Relaxed structures: KNa2BN2

In KNa2BN2, one Na atom in 10 was replaced by Cu, Zn or Pb. All runs used one cell of 30 atoms, in which the atoms and the lattice relaxed.

Cu substituting for Na in KNa2BN2 (I4/mmm), 1 in 10, relaxed in r2SCAN (VASP):
30
Lattice="2.063 -6.5244 5.0885 -6.1992 -2.1782 5.0885 -6.1992 -2.1782 -5.0885" pbc="T T T"
N -6.184 -2.297 -3.556
Na -4.043 -2.181 -2.549
Na -6.201 -4.355 -2.396
N -8.409 -4.46 -1.229
N -3.993 -4.251 -1.229
K -6.268 -6.694 -0.292
K -1.829 -2.156 -0.266
B -8.216 -4.394 0.086
B -4.186 -4.316 0.086
B -4.117 -8.586 0.209
N -4.329 -4.384 1.448
N -8.074 -4.326 1.448
Cu -6.201 -4.355 1.629
Na -4.311 -6.567 2.543
Na -2.16 -4.352 2.54
Na -6.278 -8.853 2.559
Na -8.102 -6.552 2.553
Na -4.3 -2.159 2.553
N -2.07 -6.528 3.659
N -6.22 -6.899 3.98
K -4.071 -8.541 4.796
K -4.374 -4.377 4.823
B -2.07 -6.528 5.006
K -8.269 -8.707 5.16
B -6.222 -6.649 5.297
N -2.07 -6.528 6.352
N -6.218 -6.414 6.622
Na -6.028 -8.668 7.631
Na -4.061 -6.382 7.647
N -4.119 -8.336 9.069

Cu substituting for Na in KNa2BN2 (I4/mmm), 1 in 10, relaxed in PBEsol (VASP):
30
Lattice="2.0547 -6.5138 5.1344 -6.1734 -2.1744 5.1344 -6.1734 -2.1744 -5.1344" pbc="T T T"
N -6.156 -2.306 -3.595
Na -4.02 -2.173 -2.575
Na -6.175 -4.348 -2.413
N -8.387 -4.465 -1.24
N -3.963 -4.231 -1.24
K -6.25 -6.703 -0.278
K -1.818 -2.148 -0.239
B -8.178 -4.388 0.078
B -4.172 -4.308 0.078
B -4.099 -8.568 0.211
N -4.318 -4.386 1.447
N -8.032 -4.31 1.447
Cu -6.175 -4.348 1.608
Na -6.255 -8.848 2.583
Na -4.301 -6.562 2.561
Na -8.05 -6.527 2.579
Na -2.157 -4.348 2.56
Na -4.301 -2.169 2.579
N -2.061 -6.518 3.704
N -6.19 -6.909 4.025
K -4.045 -8.507 4.856
K -4.358 -4.374 4.896
B -2.061 -6.518 5.058
K -8.235 -8.692 5.177
B -6.197 -6.642 5.345
N -2.061 -6.518 6.411
N -6.195 -6.39 6.674
Na -5.995 -8.647 7.696
Na -4.041 -6.361 7.718
N -4.106 -8.3 9.16

Zn substituting for Na in KNa2BN2 (I4/mmm), 1 in 10, relaxed in r2SCAN (VASP):
{"group": "I-4", "cell": {"a": 9.566, "c": 9.942}, "sites": [["B", "2c", 0, 0.5, 0.25], ["B", "8g", 0.0933, 0.8111, 0.7399], ["K", "2d", 0, 0.5, 0.75], ["K", "8g", 0.0991, 0.7948, 0.2637], ["N", "4f", 0, 0.5, 0.1144], ["N", "8g", 0.0858, 0.8289, 0.6045], ["N", "8g", 0.1, 0.7962, 0.8739], ["Na", "2a", 0, 0, 0], ["Na", "8g", 0.1015, 0.2985, 0.9987], ["Na", "8g", 0.1019, 0.3016, 0.5013], ["Zn", "2b", 0, 0, 0.5]]}

Zn substituting for Na in KNa2BN2 (I4/mmm), 1 in 10, relaxed in PBEsol (VASP):
{"group": "I-4", "cell": {"a": 9.542, "c": 10.01}, "sites": [["B", "2c", 0, 0.5, 0.25], ["B", "8g", 0.0929, 0.8119, 0.7396], ["K", "2d", 0, 0.5, 0.75], ["K", "8g", 0.0991, 0.7955, 0.2646], ["N", "4f", 0, 0.5, 0.1147], ["N", "8g", 0.0851, 0.8313, 0.6049], ["N", "8g", 0.0999, 0.7951, 0.8732], ["Na", "2a", 0, 0, 0], ["Na", "8g", 0.1009, 0.2975, 0.9993], ["Na", "8g", 0.101, 0.3019, 0.5011], ["Zn", "2b", 0, 0, 0.5]]}

Pb substituting for Na in KNa2BN2 (I4/mmm), 1 in 10, spin-polarized, relaxed in r2SCAN (VASP):
{"group": "I-4", "cell": {"a": 9.697, "c": 10.066}, "sites": [["B", "2c", 0, 0.5, 0.25], ["B", "8g", 0.1038, 0.7939, 0.7495], ["K", "2d", 0, 0.5, 0.75], ["K", "8g", 0.1034, 0.7974, 0.2331], ["N", "4f", 0, 0.5, 0.1162], ["N", "8g", 0.098, 0.8058, 0.8821], ["N", "8g", 0.1138, 0.7757, 0.6165], ["Na", "2a", 0, 0, 0], ["Na", "8g", 0.0942, 0.2978, 0.0062], ["Na", "8g", 0.0998, 0.3046, 0.5033], ["Pb", "2b", 0, 0, 0.5]]}

Pb substituting for Na in KNa2BN2 (I4/mmm), 1 in 10, spin-polarized, relaxed in PBEsol (VASP):
{"group": "I-4", "cell": {"a": 9.66, "c": 10.16}, "sites": [["B", "2c", 0, 0.5, 0.25], ["B", "8g", 0.1028, 0.7953, 0.7481], ["K", "2d", 0, 0.5, 0.75], ["K", "8g", 0.1035, 0.7966, 0.2366], ["N", "4f", 0, 0.5, 0.1168], ["N", "8g", 0.097, 0.8052, 0.8803], ["N", "8g", 0.1126, 0.7794, 0.6153], ["Na", "2a", 0, 0, 0], ["Na", "8g", 0.0963, 0.2974, 0.0061], ["Na", "8g", 0.1004, 0.3062, 0.5035], ["Pb", "2b", 0, 0, 0.5]]}
